Relaxed structures: Ag2HgSiS3Te

Films of Ag2HgSiS3Te with (010) faces were cut to different thicknesses. Each has the bulk's composition, and bare surfaces. Indices refer to the conventional cell of the ordered crystal (Cm). The in-plane lattice was held at the bulk's, and all atoms relaxed.

The (010) surface of Ag2HgSiS3Te (Cm), 4.0 Å film, relaxed in HSE06 (VASP):
8
Lattice="7.3164 -0.0764 0 -2.431 6.7247 0 0 0 16.4565" pbc="T T F"
S 2.61 1.437 6.488
Ag 1.807 3.761 6.85
Si 3.356 0.456 8.228
Hg 0.533 1.177 8.228
S 0.189 5.143 8.228
Te 3.281 6.264 8.228
Ag 1.807 3.761 9.606
S 2.61 1.437 9.968

The (010) surface of Ag2HgSiS3Te (Cm), 4.0 Å film, relaxed in PBEsol (VASP):
8
Lattice="7.1792 0.0007 0 -2.3157 6.6144 0 0 0 16.4565" pbc="T T F"
S 2.631 1.477 6.447
Ag 1.737 3.678 6.891
Si 3.33 0.515 8.228
Hg 0.51 1.254 8.228
S 0.215 5.085 8.228
Te 3.343 6.143 8.228
Ag 1.737 3.678 9.566
S 2.631 1.477 10.01

The (010) surface of Ag2HgSiS3Te (Cm), 4.0 Å film, relaxed in r2SCAN (VASP):
8
Lattice="7.2721 -0.0298 0 -2.3738 6.6935 0 0 0 16.4565" pbc="T T F"
S 2.675 1.46 6.459
Ag 1.739 3.694 6.875
Si 3.364 0.49 8.228
Hg 0.496 1.29 8.228
S 0.209 5.143 8.228
Te 3.348 6.25 8.228
Ag 1.739 3.694 9.582
S 2.675 1.46 9.997

The (010) surface of Ag2HgSiS3Te (Cm), 7.9 Å film, relaxed in HSE06 (VASP):
16
Lattice="7.3164 -0.0764 0 -2.431 6.7247 0 0 0 20.4089" pbc="T T F"
S 2.384 0.652 6.348
Ag 1.918 2.879 7.045
Te 5.944 0.627 7.637
Si 3.443 0.086 8.016
S 1.052 4.672 8.387
Hg 6.081 3.029 8.795
S 2.605 1.017 9.802
Ag 0.071 0.349 10.027
Ag 2.514 3.673 10.382
S 5.047 4.341 10.606
Hg 1.208 6.43 11.614
S 5.925 1.271 12.022
Si 5.886 3.41 12.393
Te 1.07 4.028 12.772
Ag 4.361 6.203 13.363
S 4.827 3.976 14.061

The (010) surface of Ag2HgSiS3Te (Cm), 7.9 Å film, relaxed in PBEsol (VASP):
16
Lattice="7.1792 0.0007 0 -2.3157 6.6144 0 0 0 20.4089" pbc="T T F"
S 2.283 0.695 6.398
Ag 1.872 2.833 7.24
Te 5.893 0.61 7.643
Si 3.381 0.156 8.07
S 1.069 4.631 8.501
Hg 6.051 3.015 8.786
S 2.541 1.083 9.875
Ag 0.108 0.361 10.037
Ag 2.54 3.669 10.372
S 4.972 4.391 10.534
Hg 1.304 6.322 11.623
S 5.816 1.324 11.908
Si 5.812 3.464 12.339
Te 1.145 3.917 12.766
Ag 4.304 6.141 13.169
S 4.715 4.003 14.011

The (010) surface of Ag2HgSiS3Te (Cm), 7.9 Å film, relaxed in r2SCAN (VASP):
16
Lattice="7.2721 -0.0298 0 -2.3738 6.6935 0 0 0 20.4089" pbc="T T F"
S 2.396 0.71 6.345
Ag 1.93 2.881 7.167
Te 5.971 0.604 7.616
Si 3.452 0.1 8.005
S 1.032 4.679 8.425
Hg 5.936 2.958 8.85
S 2.625 1.082 9.795
Ag 0.1 0.415 10.061
Ag 2.549 3.747 10.348
S 5.074 4.414 10.614
Hg 1.113 6.319 11.559
S 5.855 1.317 11.984
Si 5.901 3.431 12.404
Te 1.148 3.966 12.793
Ag 4.379 6.213 13.242
S 4.845 4.041 14.064

The (010) surface of Ag2HgSiS3Te (Cm), 11.9 Å film, relaxed in HSE06 (VASP):
24
Lattice="7.3164 -0.0764 0 -2.431 6.7247 0 0 0 24.3613" pbc="T T F"
S 2.327 0.586 6.364
Ag 1.904 2.839 6.906
Te 5.86 0.588 7.692
Si 3.363 0.07 8.067
S 0.989 4.618 8.211
Hg -1.14 3.154 8.656
S 2.55 0.828 9.91
Ag 2.536 3.384 9.902
Ag 0.003 0.323 10.041
S 4.898 4.278 10.49
Hg 3.718 0.035 12.181
S 6.013 1.265 12.181
Si 5.862 3.402 12.181
Te 1.015 4.019 12.181
S 4.898 4.278 13.871
Ag 0.003 0.323 14.321
S 2.55 0.828 14.451
Ag 2.536 3.384 14.46
Hg -1.14 3.154 15.705
S 0.989 4.618 16.15
Si 3.363 0.07 16.294
Te 5.86 0.588 16.67
Ag 1.904 2.839 17.455
S 2.327 0.586 17.997

The (010) surface of Ag2HgSiS3Te (Cm), 11.9 Å film, relaxed in PBEsol (VASP):
24
Lattice="7.1792 0.0007 0 -2.3157 6.6144 0 0 0 24.3613" pbc="T T F"
S 2.239 0.598 6.396
Ag 1.859 2.774 7.09
Te 5.809 0.58 7.722
Si 3.298 0.114 8.111
S 1.012 4.559 8.327
Hg 6.094 3.044 8.728
Ag 2.605 3.389 9.906
S 2.476 0.892 9.962
Ag -0.01 0.38 10.103
S 4.836 4.355 10.485
Hg 3.617 0.059 12.181
S 5.932 1.28 12.181
Si 5.801 3.44 12.181
Te 1.102 3.934 12.181
S 4.836 4.355 13.876
Ag -0.01 0.38 14.258
S 2.476 0.892 14.399
Ag 2.605 3.389 14.456
Hg 6.094 3.044 15.633
S 1.012 4.559 16.034
Si 3.298 0.114 16.25
Te 5.809 0.58 16.64
Ag 1.859 2.774 17.271
S 2.239 0.598 17.966

The (010) surface of Ag2HgSiS3Te (Cm), 11.9 Å film, relaxed in r2SCAN (VASP):
24
Lattice="7.2721 -0.0298 0 -2.3738 6.6935 0 0 0 24.3613" pbc="T T F"
S 2.316 0.619 6.354
Ag 1.889 2.83 7.003
Te 5.861 0.553 7.676
Si 3.34 0.077 8.061
S 0.956 4.61 8.246
Hg 6.083 3.026 8.688
S 2.558 0.882 9.909
Ag 2.59 3.434 9.851
Ag 0.025 0.392 10.056
S 4.906 4.353 10.495
Hg 3.681 0.02 12.181
S 5.994 1.299 12.181
Si 5.868 3.443 12.181
Te 1.083 3.97 12.181
S 4.906 4.353 13.866
Ag 0.025 0.392 14.306
S 2.558 0.882 14.453
Ag 2.59 3.434 14.511
Hg 6.083 3.026 15.673
S 0.956 4.61 16.115
Si 3.34 0.077 16.3
Te 5.861 0.553 16.685
Ag 1.889 2.83 17.358
S 2.316 0.619 18.008
